Relaxed structures: InGaAlSb3

In InGaAlSb3, one Al atom in 4 was replaced by Si, Zn or Ge. All runs used one cell of 24 atoms, in which the atoms and the lattice relaxed.

InGaAlSb3 (Amm2), relaxed in r2SCAN:
{"group": "Amm2", "cell": {"a": 16.92, "b": 5.854, "c": 6.102}, "sites": [["Al", "4c", 0.3327, 0, 0.3909], ["Ga", "4c", 0.1659, 0, 0.6084], ["In", "2a", 0, 0, 0.012], ["In", "2b", 0.5, 0, 0.9998], ["Sb", "2a", 0, 0, 0.52], ["Sb", "2b", 0.5, 0, 0.4846], ["Sb", "4c", 0.1809, 0, 0.1285], ["Sb", "4c", 0.3256, 0, 0.864]]}

InGaAlSb3 (Amm2), relaxed in PBEsol:
{"group": "Amm2", "cell": {"a": 16.575, "b": 5.814, "c": 6.054}, "sites": [["Al", "4c", 0.3328, 0, 0.3842], ["Ga", "4c", 0.1661, 0, 0.6183], ["In", "2a", 0, 0, 0.9713], ["In", "2b", 0.5, 0, 0.0297], ["Sb", "2a", 0, 0, 0.4804], ["Sb", "2b", 0.5, 0, 0.5152], ["Sb", "4c", 0.1778, 0, 0.1352], ["Sb", "4c", 0.3262, 0, 0.864]]}

InGaAlSb3 (Amm2), relaxed in r2SCAN+rVV10:
{"group": "Amm2", "cell": {"a": 16.816, "b": 5.83, "c": 6.065}, "sites": [["Al", "4c", 0.3328, 0, 0.388], ["Ga", "4c", 0.166, 0, 0.6103], ["In", "2a", 0, 0, 0.0059], ["In", "2b", 0.5, 0, 0.0055], ["Sb", "2a", 0, 0, 0.5142], ["Sb", "2b", 0.5, 0, 0.4911], ["Sb", "4c", 0.1798, 0, 0.1292], ["Sb", "4c", 0.3257, 0, 0.8642]]}

InGaAlSb3 (Amm2), relaxed in HSE12:
{"group": "Amm2", "cell": {"a": 16.793, "b": 5.819, "c": 6.088}, "sites": [["Al", "4c", 0.3338, 0, 0.3917], ["Ga", "4c", 0.1647, 0, 0.6116], ["In", "2a", 0, 0, 0.9893], ["In", "2b", 0.5, 0, 0.0206], ["Sb", "2a", 0, 0, 0.4963], ["Sb", "2b", 0.5, 0, 0.5041], ["Sb", "4c", 0.1818, 0, 0.1268], ["Sb", "4c", 0.3259, 0, 0.8648]]}

InGaAlSb3 (Amm2), relaxed in HSE06:
{"group": "Amm2", "cell": {"a": 16.805, "b": 5.833, "c": 6.096}, "sites": [["Al", "4c", 0.3336, 0, 0.3906], ["Ga", "4c", 0.165, 0, 0.6122], ["In", "2a", 0, 0, 0.9888], ["In", "2b", 0.5, 0, 0.0209], ["Sb", "2a", 0, 0, 0.4958], ["Sb", "2b", 0.5, 0, 0.5047], ["Sb", "4c", 0.1815, 0, 0.1277], ["Sb", "4c", 0.3261, 0, 0.8644]]}

Si substituting for Al in InGaAlSb3 (Amm2), 1 in 4, relaxed in r2SCAN:
24
Lattice="0 5.8256 0 0.0645 0 -6.0906 -17.0295 0 0.1641" pbc="T T T"
Sb 0.059 2.913 -5.713
In -16.89 0 -5.618
Ga -2.752 2.913 -5.413
Sb -3.051 0 -5.332
Ga -14.133 2.913 -5.178
Sb -13.872 0 -5.035
Sb -5.523 2.913 -3.974
Al -5.579 0 -3.798
Sb -11.419 2.913 -3.742
Si -11.261 0 -3.493
Sb -8.518 0 -3.28
In -8.442 2.913 -3.143
Sb -0.04 0 -2.709
In -16.992 2.913 -2.54
Ga -2.832 0 -2.367
Sb -3.103 2.913 -2.275
Ga -14.256 0 -2.174
Sb -13.908 2.913 -2.03
Sb -5.565 0 -0.924
Sb -11.492 0 -0.796
Al -5.654 2.913 -0.743
Al -11.352 2.913 -0.515
Sb -8.505 2.913 -0.192
In -8.5 0 -0.136

Si substituting for Al in InGaAlSb3 (Amm2), 1 in 4, relaxed in PBEsol:
24
Lattice="0 5.7976 0 0.0561 0 -6.0524 -16.562 0 0.1447" pbc="T T T"
Sb -8.233 2.899 -5.908
In -8.121 0 -5.833
Ga -2.7 2.899 -5.415
Sb -2.884 0 -5.348
Sb -13.603 0 -4.993
Ga -13.792 2.899 -5.025
Sb -5.373 2.899 -3.993
Al -5.449 0 -3.874
Sb -11.117 2.899 -3.556
Si -11.039 0 -3.305
Sb 0.01 0 -3.253
In 0.03 2.899 -3.157
Sb -8.299 0 -2.903
In -8.167 2.899 -2.796
Ga -2.733 0 -2.4
Sb -2.946 2.899 -2.288
Ga -13.832 0 -2.065
Sb -13.622 2.899 -1.929
Sb -5.405 0 -0.964
Al -5.522 2.899 -0.846
Sb -11.133 0 -0.571
Al -11.092 2.899 -0.378
In -16.484 0 -0.14
Sb -0.002 2.899 -0.1

Si substituting for Al in InGaAlSb3 (Amm2), 1 in 4, relaxed in HSE12:
24
Lattice="0 5.7932 0 0.0601 0 -6.0889 -16.8707 0 0.1536" pbc="T T T"
Sb 0.013 2.897 -6.012
In -8.256 0 -5.839
Ga -2.726 2.897 -5.455
Sb -3.075 0 -5.437
Sb -13.825 0 -5.2
Ga -14.079 2.897 -5.1
Sb -5.511 2.897 -4.004
Al -5.489 0 -3.813
Sb -11.332 2.897 -3.623
Si -11.18 0 -3.268
Sb 0.002 0 -3.13
Sb -8.508 0 -2.931
In -8.339 2.897 -2.899
In -16.793 2.897 -2.815
Ga -2.726 0 -2.414
Ga -14.063 0 -2.283
Sb -3.108 2.897 -2.35
Sb -13.766 2.897 -2.002
Sb -5.542 0 -0.964
Al -5.641 2.897 -0.78
Sb -11.324 0 -0.562
Al -11.249 2.897 -0.379
In -16.756 0 -0.006
Sb -8.454 2.897 0.041

Si substituting for Al in InGaAlSb3 (Amm2), 1 in 4, relaxed in HSE06:
24
Lattice="0 5.8145 0 0.0511 0 -6.1015 -16.8169 0 0.1294" pbc="T T T"
Sb 0.016 2.907 -6.073
In -8.246 0 -5.861
Ga -2.737 2.907 -5.469
Sb -3.045 0 -5.436
Sb -13.803 0 -5.232
Ga -14.035 2.907 -5.128
Sb -5.486 2.907 -4.006
Al -5.499 0 -3.835
Sb -11.297 2.907 -3.639
Si -11.165 0 -3.289
Sb 0.01 0 -3.165
Sb -8.462 0 -2.938
In -16.769 2.907 -2.9
In -8.317 2.907 -2.886
Ga -2.737 0 -2.423
Ga -14.01 0 -2.299
Sb -3.074 2.907 -2.348
Sb -13.741 2.907 -2.026
Sb -5.514 0 -0.96
Al -5.614 2.907 -0.793
Sb -11.282 0 -0.573
Al -11.224 2.907 -0.394
In -16.741 0 -0.054
Sb -8.416 2.907 0.062

Zn substituting for Al in InGaAlSb3 (Amm2), 1 in 4, relaxed in r2SCAN:
24
Lattice="0 5.8463 0 -0.0496 0 -6.1632 -16.7082 0 -0.1321" pbc="T T T"
In -16.727 0 -6.214
In -8.539 0 -6.071
Sb -0.081 2.923 -6.04
Ga -13.979 2.923 -5.68
Sb -13.713 0 -5.508
Ga -2.864 2.923 -5.534
Sb -3.111 0 -5.398
Sb -11.254 2.923 -4.123
Zn -11.103 0 -3.951
Sb -5.489 2.923 -3.933
Al -5.546 0 -3.694
In -16.712 2.923 -3.165
Sb -16.685 0 -3.059
Sb -8.311 0 -3.124
In -8.427 2.923 -3.028
Ga -13.828 0 -2.683
Sb -13.655 2.923 -2.458
Ga -2.778 0 -2.416
Sb -3.046 2.923 -2.301
Sb -11.312 0 -1.077
Sb -5.535 0 -0.849
Al -11.185 2.923 -0.809
Al -5.585 2.923 -0.648
Sb -8.383 2.923 -0.075

Zn substituting for Al in InGaAlSb3 (Amm2), 1 in 4, relaxed in PBEsol:
24
Lattice="0 5.8015 0 -0.0625 0 -6.0968 -16.4046 0 -0.1681" pbc="T T T"
Sb -8.255 2.901 -6.032
In -8.422 0 -5.837
Ga -13.735 2.901 -5.584
Sb -13.481 0 -5.435
Ga -2.806 2.901 -5.389
Sb -2.985 0 -5.312
Sb -11.073 2.901 -4.121
Zn -10.925 0 -4.004
Sb -5.43 2.901 -3.892
Al -5.451 0 -3.73
In -16.41 2.901 -3.431
Sb -0.031 0 -3.075
Sb -8.173 0 -2.912
In -8.315 2.901 -2.874
Ga -13.631 0 -2.594
Sb -13.483 2.901 -2.404
Ga -2.776 0 -2.337
Sb -2.953 2.901 -2.248
Sb -11.07 0 -1.137
Al -10.951 2.901 -0.905
Sb -5.445 0 -0.825
Al -5.45 2.901 -0.702
In -16.326 0 -0.265
Sb -0.029 2.901 -0.133

Zn substituting for Al in InGaAlSb3 (Amm2), 1 in 4, relaxed in HSE12:
24
Lattice="0 5.8126 0 -0.0488 0 -6.136 -16.6467 0 -0.1299" pbc="T T T"
Sb -8.392 2.906 -6.148
Sb -0.082 2.906 -6.127
In -8.493 0 -5.963
Ga -13.962 2.906 -5.595
Sb -13.666 0 -5.491
Ga -2.825 2.906 -5.491
Sb -3.124 0 -5.389
Sb -11.216 2.906 -4.072
Zn -11.046 0 -3.911
Sb -5.48 2.906 -3.929
Al -5.539 0 -3.693
In -16.655 2.906 -3.254
Sb -16.622 0 -3.162
Sb -8.265 0 -3.041
In -8.401 2.906 -2.945
Ga -13.802 0 -2.645
Ga -2.736 0 -2.377
Sb -13.59 2.906 -2.423
Sb -3.06 2.906 -2.318
Sb -11.254 0 -1.026
Sb -5.513 0 -0.856
Al -11.127 2.906 -0.772
Al -5.578 2.906 -0.664
In -16.613 0 -0.164

Zn substituting for Al in InGaAlSb3 (Amm2), 1 in 4, relaxed in HSE06:
24
Lattice="0 5.8274 0 -0.0489 0 -6.1461 -16.6428 0 -0.1305" pbc="T T T"
Sb -8.388 2.914 -6.151
In -8.49 0 -5.966
Ga -13.949 2.914 -5.604
Sb -13.662 0 -5.493
Ga -2.827 2.914 -5.485
Sb -3.112 0 -5.386
Sb -11.216 2.914 -4.089
Zn -11.051 0 -3.934
Sb -5.481 2.914 -3.938
Al -5.539 0 -3.708
In -16.651 2.914 -3.271
Sb -16.622 0 -3.169
Sb -8.27 0 -3.034
In -8.4 2.914 -2.948
Ga -13.798 0 -2.638
Ga -2.747 0 -2.376
Sb -13.597 2.914 -2.421
Sb -3.054 2.914 -2.308
Sb -11.249 0 -1.041
Sb -5.511 0 -0.858
Al -11.122 2.914 -0.791
Al -5.571 2.914 -0.672
In -16.608 0 -0.165
Sb -0.032 2.914 -0.001

Ge substituting for Al in InGaAlSb3 (Amm2), 1 in 4, relaxed in r2SCAN:
24
Lattice="0 5.8397 0 0.0133 0 -6.1114 -17.0297 0 0.0334" pbc="T T T"
In -16.995 0 -5.909
Sb -0.018 2.92 -5.788
Ga -2.824 2.92 -5.477
Sb -3.107 0 -5.385
Ga -14.233 2.92 -5.289
Sb -14.019 0 -5.25
Sb -5.522 2.92 -4.009
Al -5.574 0 -3.787
Sb -11.475 2.92 -3.845
Ge -11.261 0 -3.556
Sb -8.451 0 -3.27
In -8.492 2.92 -3.232
Sb -0.008 0 -2.831
In -17.006 2.92 -2.725
Ga -14.226 0 -2.355
Ga -2.81 0 -2.411
Sb -3.1 2.92 -2.289
Sb -13.911 2.92 -2.129
Sb -5.568 0 -0.934
Sb -11.505 0 -0.752
Al -5.679 2.92 -0.767
Al -11.378 2.92 -0.581
Sb -8.526 2.92 -0.257
In -8.511 0 -0.11

Ge substituting for Al in InGaAlSb3 (Amm2), 1 in 4, relaxed in PBEsol:
24
Lattice="0 5.813 0 0.0367 0 -6.0625 -16.5765 0 0.0993" pbc="T T T"
Sb -8.246 2.906 -5.958
In -8.195 0 -5.811
Ga -2.74 2.906 -5.382
Sb -2.895 0 -5.299
Sb -13.704 0 -5.141
Ga -13.85 2.906 -5.135
Sb -5.377 2.906 -3.909
Al -5.438 0 -3.797
Sb -11.162 2.906 -3.685
Ge -11.027 0 -3.422
Sb 0.021 0 -3.262
In -16.537 2.906 -3.128
Sb -8.215 0 -2.872
In -8.242 2.906 -2.846
Ga -2.739 0 -2.344
Sb -2.918 2.906 -2.252
Ga -13.821 0 -2.204
Sb -13.628 2.906 -2.013
Sb -5.405 0 -0.876
Al -5.512 2.906 -0.775
Sb -11.163 0 -0.585
Al -11.082 2.906 -0.498
In -16.566 0 -0.205
Sb -0.036 2.906 -0.157

Ge substituting for Al in InGaAlSb3 (Amm2), 1 in 4, relaxed in r2SCAN+rVV10:
24
Lattice="0 5.8159 0 0.0296 0 -6.0676 -16.9247 0 0.079" pbc="T T T"
In -16.877 0 -5.859
Sb 0.005 2.908 -5.793
Ga -2.79 2.908 -5.421
Sb -3.044 0 -5.339
Ga -14.122 2.908 -5.198
Sb -13.926 0 -5.149
Sb -5.48 2.908 -3.968
Al -5.545 0 -3.786
Sb -11.395 2.908 -3.768
Ge -11.198 0 -3.507
Sb -8.391 0 -3.189
In -8.425 2.908 -3.146
Sb -0.004 0 -2.848
In -16.892 2.908 -2.711
Ga -2.796 0 -2.384
Ga -14.136 0 -2.262
Sb -3.05 2.908 -2.27
Sb -13.846 2.908 -2.061
Sb -5.529 0 -0.919
Al -5.642 2.908 -0.78
Sb -11.435 0 -0.704
Al -11.302 2.908 -0.551
Sb -8.466 2.908 -0.187
In -8.455 0 -0.062

Ge substituting for Al in InGaAlSb3 (Amm2), 1 in 4, relaxed in HSE12:
24
Lattice="0 5.819 0 0.0276 0 -6.1079 -16.7977 0 0.0738" pbc="T T T"
In -8.302 0 -5.887
Ga -2.768 2.91 -5.497
Sb -3.06 0 -5.43
Sb -13.849 0 -5.296
Ga -14.063 2.91 -5.21
Sb -5.467 2.91 -3.976
Al -5.511 0 -3.8
Sb -11.306 2.91 -3.723
Ge -11.147 0 -3.38
Sb -16.775 0 -3.093
Sb -8.355 0 -2.957
In -16.754 2.91 -3.006
In -8.351 2.91 -2.925
Ga -14.014 0 -2.351
Ga -2.739 0 -2.413
Sb -3.049 2.91 -2.356
Sb -13.714 2.91 -2.093
Sb -5.502 0 -0.923
Al -5.613 2.91 -0.774
Sb -11.3 0 -0.58
Al -11.209 2.91 -0.46
In -16.769 0 -0.112
Sb -8.402 2.91 0.031
Sb -0.046 2.91 -0.013

Ge substituting for Al in InGaAlSb3 (Amm2), 1 in 4, relaxed in HSE06:
24
Lattice="0 5.8326 0 0.0296 0 -6.1136 -16.8122 0 0.0794" pbc="T T T"
In -8.306 0 -5.895
Ga -2.773 2.916 -5.49
Sb -3.045 0 -5.423
Sb -13.862 0 -5.287
Ga -14.069 2.916 -5.209
Sb -5.467 2.916 -3.978
Al -5.52 0 -3.809
Sb -11.318 2.916 -3.725
Ge -11.16 0 -3.392
Sb -16.789 0 -3.095
Sb -8.357 0 -2.956
In -16.772 2.916 -3.012
In -8.358 2.916 -2.931
Ga -2.747 0 -2.417
Ga -14.025 0 -2.334
Sb -3.043 2.916 -2.342
Sb -13.736 2.916 -2.083
Sb -5.5 0 -0.92
Al -5.613 2.916 -0.778
Sb -11.31 0 -0.58
Al -11.221 2.916 -0.465
In -16.793 0 -0.108
Sb -8.407 2.916 0.033
Sb -0.041 2.916 -0.02
